Relaxed structures: ScAlO3

In ScAlO3 at 8 GPa, every Al atom was replaced by Ga or In. Each began in the structure of ScAlO3, and the atoms and the lattice relaxed at 8 GPa within its symmetry.

ScGaO3 (R32), at 8 GPa, relaxed in PBEsol (VASP):
{"group": "R32", "cell": {"a": 5.1, "c": 13.704}, "sites": [["Ga", "6c", 0, 0, 0.3947], ["O", "9d", 0, 0.6846, 0], ["O", "9e", 0, 0.2889, 0.5], ["Sc", "6c", 0, 0, 0.1068]]}

ScInO3 (R32), at 8 GPa, relaxed in PBEsol (VASP):
{"group": "R32", "cell": {"a": 5.351, "c": 14.167}, "sites": [["In", "6c", 0, 0, 0.3924], ["O", "9d", 0, 0.7125, 0], ["O", "9e", 0, 0.307, 0.5], ["Sc", "6c", 0, 0, 0.107]]}
